Computed properties of W2TaGeSi5 (Cm)

W2TaGeSi5 was built from W2MoGeSi5 (Cm; itself made from WSi2 by substitution) by replacing Mo by Ta.

GPAW relaxed the cell in PBE, with GPAW's PBE PAW data sets, plane waves to 500 eV, Gaussian smearing of 0.1 eV. A copy was also relaxed with the machine-learned potential MACE-MPA-0.

Computing times, on virtual CPUs of a shared server
Method | k-points | One run
PBE (GPAW) | 11×11×4 | 2.2 min on 8 CPUs
r2SCAN (GPAW) | 11×11×4 | 5.5 min on 8 CPUs
MACE-MPA-0 | n/a | under 1 s on 1 CPU
One run is the wall time to compute the 9-atom cell from scratch, at fixed geometry with those k-points, plus any analysis of its bands, orbitals and charges, which differs between methods.

The density of states is a broadened average over interpolated bands, and can be 20% or more from the value at the Fermi level itself.

Formation energy (eV/atom): PBE gives −0.290, MACE-MPA-0 gives −0.302
Volume per atom (Å³): PBE gives 14.33, MACE-MPA-0 gives 14.06
Bulk modulus (GPa): MACE-MPA-0 gives 244
Density of states at E_F (states/eV per atom): PBE gives 0.26

It has no band gap in PBE, and the states at the Fermi level are mainly W d and Ta d.

At 0 K, MACE-MPA-0 finds no imaginary vibration in a supercell of 36 atoms.

The crystal is monoclinic (Cm). Its primitive cell in JSON:
{"lattice_angstrom": [[1.6379, -1.6317, 4.0206], [1.6379, 1.6317, 4.0206], [-9.8302, 0.0, 0.0035]], "species": ["Si", "Si", "Si", "Si", "Si", "Ge", "Ta", "W", "W"], "fractional": [[0.3351, 0.3351, 0.1114], [0.3362, 0.3362, 0.4497], [0.6655, 0.6655, 0.5556], [0.3332, 0.3332, 0.774], [0.6653, 0.6653, 0.8839], [0.6668, 0.6668, 0.225], [0.9983, 0.9983, 0.9962], [0.0004, 0.0004, 0.3397], [0.9993, 0.9993, 0.6644]]}